Relaxed structures: Ba2SnTiO6

In Ba2SnTiO6, every Ba atom was replaced by Mg, Sr or Pb. Each began in the structure of Ba2SnTiO6, and the atoms and the lattice relaxed within its symmetry.

Ba2SnTiO6 (Pmm2), relaxed in r2SCAN (VASP):
{"group": "Pmm2", "cell": {"a": 4.068, "b": 8.096, "c": 4.12}, "sites": [["Ba", "2h", 0.5, 0.2439, 0.5786], ["O", "1a", 0, 0, 0.5482], ["O", "1b", 0, 0.5, 0.5717], ["O", "1c", 0.5, 0, 0.0658], ["O", "1d", 0.5, 0.5, 0.0724], ["O", "2g", 0, 0.2416, 0.0652], ["Sn", "1b", 0, 0.5, 0.0726], ["Ti", "1a", 0, 0, 0.1016]]}

Ba2SnTiO6 (Pmm2), relaxed in LDA (GPAW):
{"group": "Pmm2", "cell": {"a": 4.015, "b": 7.996, "c": 4.051}, "sites": [["Ba", "2h", 0.5, 0.2437, 0.5775], ["O", "1a", 0, 0, 0.5535], ["O", "1b", 0, 0.5, 0.5713], ["O", "1c", 0.5, 0, 0.0664], ["O", "1d", 0.5, 0.5, 0.0722], ["O", "2g", 0, 0.2417, 0.0658], ["Sn", "1b", 0, 0.5, 0.072], ["Ti", "1a", 0, 0, 0.0978]]}

Ba2SnTiO6 (Pmm2), relaxed in LAK (VASP):
{"group": "Pmm2", "cell": {"a": 4.101, "b": 8.165, "c": 4.156}, "sites": [["Ba", "2h", 0.5, 0.2439, 0.5786], ["O", "1a", 0, 0, 0.5482], ["O", "1b", 0, 0.5, 0.5715], ["O", "1c", 0.5, 0, 0.0663], ["O", "1d", 0.5, 0.5, 0.0725], ["O", "2g", 0, 0.2418, 0.0656], ["Sn", "1b", 0, 0.5, 0.0724], ["Ti", "1a", 0, 0, 0.1009]]}

Ba2SnTiO6 (Pmm2), relaxed in revPBE (SIESTA):
{"group": "Pmm2", "cell": {"a": 4.148, "b": 8.215, "c": 4.246}, "sites": [["Ba", "2h", 0.5, 0.2445, 0.583], ["O", "1a", 0, 0, 0.5373], ["O", "1b", 0, 0.5, 0.5719], ["O", "1c", 0.5, 0, 0.0651], ["O", "1d", 0.5, 0.5, 0.0723], ["O", "2g", 0, 0.24, 0.0611], ["Sn", "1b", 0, 0.5, 0.0737], ["Ti", "1a", 0, 0, 0.1115]]}

Mg2SnTiO6 (Pmm2), unstable to distortion according to a learned potential, relaxed in r2SCAN (VASP):
{"group": "Pmm2", "cell": {"a": 3.711, "b": 7.425, "c": 4.772}, "sites": [["Mg", "2h", 0.5, 0.2509, 0.7827], ["O", "1a", 0, 0, 0.4726], ["O", "1b", 0, 0.5, 0.5398], ["O", "1c", 0.5, 0, 0.9694], ["O", "1d", 0.5, 0.5, 0.9752], ["O", "2g", 0, 0.246, 0.9741], ["Sn", "1b", 0, 0.5, 0.1377], ["Ti", "1a", 0, 0, 0.1118]]}

Mg2SnTiO6 (Pmm2), unstable to distortion according to a learned potential, relaxed in LDA (GPAW):
{"group": "Pmm2", "cell": {"a": 3.667, "b": 7.349, "c": 4.648}, "sites": [["Mg", "2h", 0.5, 0.2493, 0.7741], ["O", "1a", 0, 0, 0.484], ["O", "1b", 0, 0.5, 0.5439], ["O", "1c", 0.5, 0, 0.9737], ["O", "1d", 0.5, 0.5, 0.9707], ["O", "2g", 0, 0.2454, 0.9746], ["Sn", "1b", 0, 0.5, 0.1352], ["Ti", "1a", 0, 0, 0.1149]]}

Mg2SnTiO6 (Pmm2), unstable to distortion according to a learned potential, relaxed in PBE (VASP):
{"group": "Pmm2", "cell": {"a": 3.743, "b": 7.489, "c": 4.912}, "sites": [["Mg", "2h", 0.5, 0.2532, 0.79], ["O", "1a", 0, 0, 0.4578], ["O", "1b", 0, 0.5, 0.5387], ["O", "1c", 0.5, 0, 0.9631], ["O", "1d", 0.5, 0.5, 0.9793], ["O", "2g", 0, 0.2473, 0.9735], ["Sn", "1b", 0, 0.5, 0.1462], ["Ti", "1a", 0, 0, 0.1079]]}

Mg2SnTiO6 (Pmm2), unstable to distortion according to a learned potential, relaxed in LAK (VASP):
{"group": "Pmm2", "cell": {"a": 3.734, "b": 7.458, "c": 4.821}, "sites": [["Mg", "2h", 0.5, 0.2511, 0.7865], ["O", "1a", 0, 0, 0.4707], ["O", "1b", 0, 0.5, 0.5373], ["O", "1c", 0.5, 0, 0.9684], ["O", "1d", 0.5, 0.5, 0.9759], ["O", "2g", 0, 0.2464, 0.9727], ["Sn", "1b", 0, 0.5, 0.1374], ["Ti", "1a", 0, 0, 0.1117]]}

Mg2SnTiO6 (Pmm2), unstable to distortion according to a learned potential, relaxed in revPBE (SIESTA):
{"group": "Pmm2", "cell": {"a": 3.771, "b": 7.546, "c": 5.039}, "sites": [["Mg", "2h", 0.5, 0.2543, 0.7901], ["O", "1a", 0, 0, 0.4482], ["O", "1b", 0, 0.5, 0.5391], ["O", "1c", 0.5, 0, 0.963], ["O", "1d", 0.5, 0.5, 0.9802], ["O", "2g", 0, 0.247, 0.9746], ["Sn", "1b", 0, 0.5, 0.1519], ["Ti", "1a", 0, 0, 0.1082]]}

Sr2SnTiO6 (Pmm2), unstable to distortion according to a learned potential, relaxed in LDA (GPAW):
{"group": "Pmm2", "cell": {"a": 3.941, "b": 7.853, "c": 3.954}, "sites": [["O", "1a", 0, 0, 0.5642], ["O", "1b", 0, 0.5, 0.5701], ["O", "1c", 0.5, 0, 0.0657], ["O", "1d", 0.5, 0.5, 0.0674], ["O", "2g", 0, 0.2419, 0.063], ["Sn", "1b", 0, 0.5, 0.0713], ["Sr", "2h", 0.5, 0.241, 0.5825], ["Ti", "1a", 0, 0, 0.0901]]}

Sr2SnTiO6 (Pmm2), unstable to distortion according to a learned potential, relaxed in LAK (VASP):
{"group": "Pmm2", "cell": {"a": 4.023, "b": 8.015, "c": 4.031}, "sites": [["O", "1a", 0, 0, 0.5638], ["O", "1b", 0, 0.5, 0.5709], ["O", "1c", 0.5, 0, 0.0674], ["O", "1d", 0.5, 0.5, 0.0699], ["O", "2g", 0, 0.242, 0.0658], ["Sn", "1b", 0, 0.5, 0.0717], ["Sr", "2h", 0.5, 0.2412, 0.5792], ["Ti", "1a", 0, 0, 0.0863]]}

Sr2SnTiO6 (Pmm2), unstable to distortion according to a learned potential, relaxed in revPBE (SIESTA):
{"group": "Pmm2", "cell": {"a": 4.074, "b": 8.069, "c": 4.14}, "sites": [["O", "1a", 0, 0, 0.5484], ["O", "1b", 0, 0.5, 0.5696], ["O", "1c", 0.5, 0, 0.0609], ["O", "1d", 0.5, 0.5, 0.0601], ["O", "2g", 0, 0.24, 0.0531], ["Sn", "1b", 0, 0.5, 0.0734], ["Sr", "2h", 0.5, 0.2421, 0.5973], ["Ti", "1a", 0, 0, 0.1068]]}

Pb2SnTiO6 (Pmm2), unstable to distortion according to a learned potential, relaxed in r2SCAN (VASP):
{"group": "Pmm2", "cell": {"a": 4.013, "b": 7.968, "c": 4.146}, "sites": [["O", "1a", 0, 0, 0.5376], ["O", "1b", 0, 0.5, 0.5697], ["O", "1c", 0.5, 0, 0.0314], ["O", "1d", 0.5, 0.5, 0.0301], ["O", "2g", 0, 0.2416, 0.0311], ["Pb", "2h", 0.5, 0.2435, 0.6478], ["Sn", "1b", 0, 0.5, 0.0846], ["Ti", "1a", 0, 0, 0.1087]]}

Pb2SnTiO6 (Pmm2), unstable to distortion according to a learned potential, relaxed in LAK (VASP):
{"group": "Pmm2", "cell": {"a": 4.047, "b": 8.044, "c": 4.193}, "sites": [["O", "1a", 0, 0, 0.5351], ["O", "1b", 0, 0.5, 0.5697], ["O", "1c", 0.5, 0, 0.0316], ["O", "1d", 0.5, 0.5, 0.0324], ["O", "2g", 0, 0.2419, 0.0324], ["Pb", "2h", 0.5, 0.2437, 0.6464], ["Sn", "1b", 0, 0.5, 0.0858], ["Ti", "1a", 0, 0, 0.1079]]}

Sr2SnTiO6 (Pmm2), held on the lattice of Ba2SnTiO6, relaxed in r2SCAN (VASP):
{"group": "Pmm2", "cell": {"a": 4.068, "b": 8.095, "c": 4.121}, "sites": [["O", "1a", 0, 0, 0.5481], ["O", "1b", 0, 0.5, 0.5686], ["O", "1c", 0.5, 0, 0.0595], ["O", "1d", 0.5, 0.5, 0.0601], ["O", "2g", 0, 0.2414, 0.0555], ["Sn", "1b", 0, 0.5, 0.0721], ["Sr", "2h", 0.5, 0.2417, 0.5986], ["Ti", "1a", 0, 0, 0.1035]]}

Sr2SnTiO6 (Pmm2), held on the lattice of Ba2SnTiO6, relaxed in LDA (GPAW):
{"group": "Pmm2", "cell": {"a": 4.015, "b": 7.996, "c": 4.051}, "sites": [["O", "1a", 0, 0, 0.5527], ["O", "1b", 0, 0.5, 0.5679], ["O", "1c", 0.5, 0, 0.0592], ["O", "1d", 0.5, 0.5, 0.0558], ["O", "2g", 0, 0.2414, 0.054], ["Sn", "1b", 0, 0.5, 0.0717], ["Sr", "2h", 0.5, 0.2409, 0.6016], ["Ti", "1a", 0, 0, 0.1014]]}

Sr2SnTiO6 (Pmm2), held on the lattice of Ba2SnTiO6, relaxed in PBE (VASP):
{"group": "Pmm2", "cell": {"a": 4.102, "b": 8.149, "c": 4.176}, "sites": [["O", "1a", 0, 0, 0.5423], ["O", "1b", 0, 0.5, 0.5671], ["O", "1c", 0.5, 0, 0.0544], ["O", "1d", 0.5, 0.5, 0.0489], ["O", "2g", 0, 0.2407, 0.0481], ["Sn", "1b", 0, 0.5, 0.0734], ["Sr", "2h", 0.5, 0.2416, 0.6148], ["Ti", "1a", 0, 0, 0.1081]]}

Sr2SnTiO6 (Pmm2), held on the lattice of Ba2SnTiO6, relaxed in LAK (VASP):
{"group": "Pmm2", "cell": {"a": 4.101, "b": 8.165, "c": 4.155}, "sites": [["O", "1a", 0, 0, 0.5479], ["O", "1b", 0, 0.5, 0.5678], ["O", "1c", 0.5, 0, 0.0594], ["O", "1d", 0.5, 0.5, 0.0576], ["O", "2g", 0, 0.2415, 0.0547], ["Sn", "1b", 0, 0.5, 0.0718], ["Sr", "2h", 0.5, 0.2415, 0.6014], ["Ti", "1a", 0, 0, 0.1035]]}

Sr2SnTiO6 (Pmm2), held on the lattice of Ba2SnTiO6, relaxed in revPBE (SIESTA):
{"group": "Pmm2", "cell": {"a": 4.148, "b": 8.215, "c": 4.246}, "sites": [["O", "1a", 0, 0, 0.5352], ["O", "1b", 0, 0.5, 0.5677], ["O", "1c", 0.5, 0, 0.0523], ["O", "1d", 0.5, 0.5, 0.0435], ["O", "2g", 0, 0.2396, 0.0445], ["Sn", "1b", 0, 0.5, 0.0762], ["Sr", "2h", 0.5, 0.2426, 0.6218], ["Ti", "1a", 0, 0, 0.1125]]}
